Crystal record: Rh6IrPt (P4/mmm)

Rh6IrPt was modelled from Rh3Pt (I4/mmm) by making a 1 + 1 superlattice of Pt and Ir (001) planes.

r2SCAN: meta-GGA DFT (VASP), gave the structure
HSE06: hybrid DFT (VASP), at the r2SCAN geometry
PET-MAD-S 1.6: machine-learned potential, relaxed for itself
HLE17: meta-GGA DFT (VASP), at the r2SCAN geometry

Computing times, on virtual CPUs of a shared Intel Xeon server
Method | k-points | One run
r2SCAN (VASP) | 10×10×5 | not given
r2SCAN (GPAW) | 10×10×5 | 2.9 min on 8 CPUs
rSCAN (VASP) | 10×10×5 | not given
HLE17 (VASP) | 10×10×5 | not given
HSE06 (VASP) | 10×10×6 | not given
PET-MAD-S 1.6 | n/a | under 1 s on 1 CPU
One run is the wall time to compute the 8-atom cell from scratch, at fixed geometry with those k-points, plus any analysis of its bands, orbitals and charges, which differs between methods. HSE06 (VASP) takes its exact exchange from every second k-point along each axis.

HSE06 tends to make a metal's bands too wide and its moments too large, so a GGA is often nearer to measurement. HLE17 is the meta-GGA TPSS with its exchange raised by a quarter and its correlation halved, for band gaps. The density of states is a broadened average over interpolated bands, and can be 20% or more from the value at the Fermi level itself.

The crystal is tetragonal (P4/mmm). Its primitive cell in JSON:
{"lattice_angstrom": [[0.0, -3.8266, 0.0], [-3.8266, 0.0, 0.0], [0.0, 0.0, -7.6588]], "species": ["Rh", "Rh", "Rh", "Rh", "Rh", "Rh", "Ir", "Pt"], "fractional": [[0.0, 0.0, 0.0], [0.5, 0.5, 0.5], [0.5, 0.0, 0.7544], [0.0, 0.5, 0.2456], [0.0, 0.5, 0.7544], [0.5, 0.0, 0.2456], [0.5, 0.5, 0.0], [0.0, 0.0, 0.5]]}

Property | Method and value
Formation energy (eV/atom) | r2SCAN gives −0.022, PET-MAD-S 1.6 gives −0.038
Volume per atom (Å³) | r2SCAN gives 14.02, PET-MAD-S 1.6 gives 14.00
Bulk modulus (GPa) | PET-MAD-S 1.6 gives 256
Density of states within 0.4 eV of E_F (states/eV per atom) | r2SCAN gives 1.32, HSE06 gives 0.93, HLE17 gives 1.57

It has no band gap in r2SCAN, and the states at the Fermi level are mainly Rh d. It has none in HSE06 either.

At 0 K, PET-MAD-S 1.6 finds no imaginary vibration in a supercell of 32 atoms.